Relaxed structures: Ga6NP5

One point defect at a time was put into Ga6NP5: Ga vacancy (site 3 of 6); Ga vacancy (site 6 of 6). The perfect cell has 48 atoms. Its lattice was held, and the atoms relaxed.

Ga6NP5 (P3m1), relaxed in r2SCAN+rVV10:
{"group": "P3m1", "cell": {"a": 3.748, "c": 18.338}, "sites": [["Ga", "1a", 0, 0, 0.5173], ["Ga", "1a", 0, 0, 0.9969], ["Ga", "1b", "1/3", "2/3", 0.1701], ["Ga", "1b", "1/3", "2/3", 0.6512], ["Ga", "1c", "2/3", "1/3", 0.3433], ["Ga", "1c", "2/3", "1/3", 0.8238], ["N", "1a", 0, 0, 0.6236], ["P", "1a", 0, 0, 0.1247], ["P", "1b", "1/3", "2/3", 0.2977], ["P", "1b", "1/3", "2/3", 0.7792], ["P", "1c", "2/3", "1/3", 0.4707], ["P", "1c", "2/3", "1/3", 0.9517]]}

Ga6NP5 (P3m1), relaxed in HSE06:
{"group": "P3m1", "cell": {"a": 3.767, "c": 18.409}, "sites": [["Ga", "1a", 0, 0, 0.0031], ["Ga", "1a", 0, 0, 0.4831], ["Ga", "1b", "1/3", "2/3", 0.3488], ["Ga", "1b", "1/3", "2/3", 0.8299], ["Ga", "1c", "2/3", "1/3", 0.1762], ["Ga", "1c", "2/3", "1/3", 0.6569], ["N", "1a", 0, 0, 0.3768], ["P", "1a", 0, 0, 0.8752], ["P", "1b", "1/3", "2/3", 0.221], ["P", "1b", "1/3", "2/3", 0.7019], ["P", "1c", "2/3", "1/3", 0.0483], ["P", "1c", "2/3", "1/3", 0.5289]]}

Ga6NP5 (P3m1), relaxed in HSEsol:
{"group": "P3m1", "cell": {"a": 3.736, "c": 18.267}, "sites": [["Ga", "1a", 0, 0, 0.5171], ["Ga", "1a", 0, 0, 0.9969], ["Ga", "1b", "1/3", "2/3", 0.1701], ["Ga", "1b", "1/3", "2/3", 0.6511], ["Ga", "1c", "2/3", "1/3", 0.3432], ["Ga", "1c", "2/3", "1/3", 0.8237], ["N", "1a", 0, 0, 0.6235], ["P", "1a", 0, 0, 0.1248], ["P", "1b", "1/3", "2/3", 0.298], ["P", "1b", "1/3", "2/3", 0.7789], ["P", "1c", "2/3", "1/3", 0.4711], ["P", "1c", "2/3", "1/3", 0.9516]]}

A neutral Ga vacancy (site 3 of 6) in Ga6NP5 (P3m1), 48-atom cell, spin-polarized, relaxed in r2SCAN:
{"group": "P3m1", "cell": {"a": 7.519, "c": 18.384}, "sites": [["Ga", "1a", 0, 0, 0.8238], ["Ga", "1b", "1/3", "2/3", 0.17], ["Ga", "1b", "1/3", "2/3", 0.6508], ["Ga", "1c", "2/3", "1/3", 0.5164], ["Ga", "1c", "2/3", "1/3", 0.999], ["Ga", "3d", 0.1665, 0.3331, 0.9975], ["Ga", "3d", 0.1677, 0.3353, 0.5153], ["Ga", "3d", 0.3316, 0.1658, 0.1737], ["Ga", "3d", 0.333, 0.1665, 0.6506], ["Ga", "3d", 0.5002, 0.0005, 0.8241], ["Ga", "3d", 0.5021, 0.0042, 0.3403], ["N", "1c", "2/3", "1/3", 0.6227], ["N", "3d", 0.1661, 0.3323, 0.6222], ["P", "1a", 0, 0, 0.4711], ["P", "1a", 0, 0, 0.9516], ["P", "1b", "1/3", "2/3", 0.2976], ["P", "1b", "1/3", "2/3", 0.7791], ["P", "1c", "2/3", "1/3", 0.1273], ["P", "3d", 0.1661, 0.3322, 0.1251], ["P", "3d", 0.3103, 0.1552, 0.3006], ["P", "3d", 0.3332, 0.1666, 0.7788], ["P", "3d", 0.5003, 0.0006, 0.4688], ["P", "3d", 0.5003, 0.0006, 0.9521]]}

A neutral Ga vacancy (site 3 of 6) in Ga6NP5 (P3m1), 48-atom cell, spin-polarized, relaxed in PBEsol (doubtful):
{"group": "P3m1", "cell": {"a": 7.5, "c": 18.361}, "sites": [["Ga", "1a", 0, 0, 0.0003], ["Ga", "1a", 0, 0, 0.516], ["Ga", "1b", "1/3", "2/3", 0.8237], ["Ga", "1c", "2/3", "1/3", 0.1711], ["Ga", "1c", "2/3", "1/3", 0.6492], ["Ga", "3d", 0.0001, 0.5001, 0.9983], ["Ga", "3d", 0.0105, 0.5052, 0.5153], ["Ga", "3d", 0.1673, 0.3346, 0.6497], ["Ga", "3d", 0.1675, 0.335, 0.1757], ["Ga", "3d", 0.3261, 0.163, 0.34], ["Ga", "3d", 0.3334, 0.1667, 0.8241], ["N", "1a", 0, 0, 0.6227], ["N", "3d", 0.0004, 0.5002, 0.6223], ["P", "1a", 0, 0, 0.1282], ["P", "1b", "1/3", "2/3", 0.4593], ["P", "1b", "1/3", "2/3", 0.9516], ["P", "1c", "2/3", "1/3", 0.2983], ["P", "1c", "2/3", "1/3", 0.7785], ["P", "3d", 0.0017, 0.5009, 0.1255], ["P", "3d", 0.1666, 0.3332, 0.7786], ["P", "3d", 0.1841, 0.3682, 0.3022], ["P", "3d", 0.3324, 0.1662, 0.9522], ["P", "3d", 0.3351, 0.1675, 0.4688]]}

A neutral Ga vacancy (site 3 of 6) in Ga6NP5 (P3m1), 48-atom cell, spin-polarized, relaxed in r2SCAN+rVV10:
{"group": "P3m1", "cell": {"a": 7.496, "c": 18.338}, "sites": [["Ga", "1a", 0, 0, 0.8237], ["Ga", "1b", "1/3", "2/3", 0.1702], ["Ga", "1b", "1/3", "2/3", 0.6502], ["Ga", "1c", "2/3", "1/3", 0.5163], ["Ga", "1c", "2/3", "1/3", 0.9996], ["Ga", "3d", 0.1665, 0.333, 0.9977], ["Ga", "3d", 0.1672, 0.3344, 0.5148], ["Ga", "3d", 0.331, 0.1655, 0.1744], ["Ga", "3d", 0.3328, 0.1664, 0.6502], ["Ga", "3d", 0.5003, 0.0005, 0.8239], ["Ga", "3d", 0.5024, 0.0048, 0.3404], ["N", "1c", "2/3", "1/3", 0.6229], ["N", "3d", 0.1658, 0.3315, 0.622], ["P", "1a", 0, 0, 0.469], ["P", "1a", 0, 0, 0.9515], ["P", "1b", "1/3", "2/3", 0.2977], ["P", "1b", "1/3", "2/3", 0.7788], ["P", "1c", "2/3", "1/3", 0.1281], ["P", "3d", 0.166, 0.332, 0.1252], ["P", "3d", 0.3065, 0.1533, 0.3015], ["P", "3d", 0.3332, 0.1666, 0.7785], ["P", "3d", 0.5003, 0.0006, 0.4688], ["P", "3d", 0.5004, 0.0008, 0.9521]]}

A neutral Ga vacancy (site 6 of 6) in Ga6NP5 (P3m1), 48-atom cell, relaxed in r2SCAN:
{"group": "P3m1", "cell": {"a": 7.519, "c": 18.384}, "sites": [["Ga", "1a", 0, 0, 0.3434], ["Ga", "1b", "1/3", "2/3", 0.1685], ["Ga", "1b", "1/3", "2/3", 0.6529], ["Ga", "1c", "2/3", "1/3", 0.5195], ["Ga", "1c", "2/3", "1/3", 0.9956], ["Ga", "3d", 0.0002, 0.5001, 0.3434], ["Ga", "3d", 0.1613, 0.3227, 0.9942], ["Ga", "3d", 0.1667, 0.3334, 0.519], ["Ga", "3d", 0.3326, 0.1663, 0.1693], ["Ga", "3d", 0.333, 0.1665, 0.6553], ["Ga", "3d", 0.5022, 0.0044, 0.8226], ["N", "1c", "2/3", "1/3", 0.6249], ["N", "3d", 0.1675, 0.3349, 0.6242], ["P", "1a", 0, 0, 0.471], ["P", "1a", 0, 0, 0.9408], ["P", "1b", "1/3", "2/3", 0.2969], ["P", "1b", "1/3", "2/3", 0.7803], ["P", "1c", "2/3", "1/3", 0.1239], ["P", "3d", 0.0015, 0.5007, 0.9511], ["P", "3d", 0.1664, 0.3328, 0.1232], ["P", "3d", 0.3104, 0.1552, 0.7825], ["P", "3d", 0.3333, 0.1666, 0.2974], ["P", "3d", 0.5001, 0.0002, 0.4707]]}

A neutral Ga vacancy (site 6 of 6) in Ga6NP5 (P3m1), 48-atom cell, relaxed in PBEsol:
{"group": "P3m1", "cell": {"a": 7.5, "c": 18.361}, "sites": [["Ga", "1a", 0, 0, 0.3437], ["Ga", "1b", "1/3", "2/3", 0.1673], ["Ga", "1b", "1/3", "2/3", 0.6532], ["Ga", "1c", "2/3", "1/3", 0.5211], ["Ga", "1c", "2/3", "1/3", 0.9955], ["Ga", "3d", 0.0005, 0.5002, 0.3435], ["Ga", "3d", 0.1598, 0.3197, 0.9929], ["Ga", "3d", 0.1667, 0.3334, 0.5198], ["Ga", "3d", 0.332, 0.166, 0.6564], ["Ga", "3d", 0.3323, 0.1662, 0.1692], ["Ga", "3d", 0.5035, 0.0071, 0.8219], ["N", "1c", "2/3", "1/3", 0.6269], ["N", "3d", 0.1675, 0.335, 0.6253], ["P", "1a", 0, 0, 0.4712], ["P", "1a", 0, 0, 0.9346], ["P", "1b", "1/3", "2/3", 0.2961], ["P", "1b", "1/3", "2/3", 0.7808], ["P", "1c", "2/3", "1/3", 0.1237], ["P", "3d", 0.0016, 0.5008, 0.9505], ["P", "3d", 0.1659, 0.3319, 0.1219], ["P", "3d", 0.299, 0.1495, 0.7844], ["P", "3d", 0.3332, 0.1666, 0.2972], ["P", "3d", 0.5002, 0.0005, 0.471]]}

A neutral Ga vacancy (site 6 of 6) in Ga6NP5 (P3m1), 48-atom cell, relaxed in r2SCAN+rVV10:
{"group": "P3m1", "cell": {"a": 7.496, "c": 18.338}, "sites": [["Ga", "1a", 0, 0, 0.3435], ["Ga", "1b", "1/3", "2/3", 0.1682], ["Ga", "1b", "1/3", "2/3", 0.653], ["Ga", "1c", "2/3", "1/3", 0.5199], ["Ga", "1c", "2/3", "1/3", 0.9956], ["Ga", "3d", 0.0003, 0.5002, 0.3434], ["Ga", "3d", 0.1611, 0.3222, 0.9938], ["Ga", "3d", 0.1667, 0.3334, 0.5191], ["Ga", "3d", 0.3326, 0.1663, 0.1692], ["Ga", "3d", 0.3326, 0.1663, 0.6555], ["Ga", "3d", 0.5025, 0.005, 0.8224], ["N", "1c", "2/3", "1/3", 0.6255], ["N", "3d", 0.1674, 0.3348, 0.6245], ["P", "1a", 0, 0, 0.4711], ["P", "1a", 0, 0, 0.9393], ["P", "1b", "1/3", "2/3", 0.2967], ["P", "1b", "1/3", "2/3", 0.7804], ["P", "1c", "2/3", "1/3", 0.1239], ["P", "3d", 0.0015, 0.5007, 0.9509], ["P", "3d", 0.1663, 0.3325, 0.1228], ["P", "3d", 0.3072, 0.1536, 0.783], ["P", "3d", 0.3332, 0.1666, 0.2973], ["P", "3d", 0.5001, 0.0003, 0.4709]]}
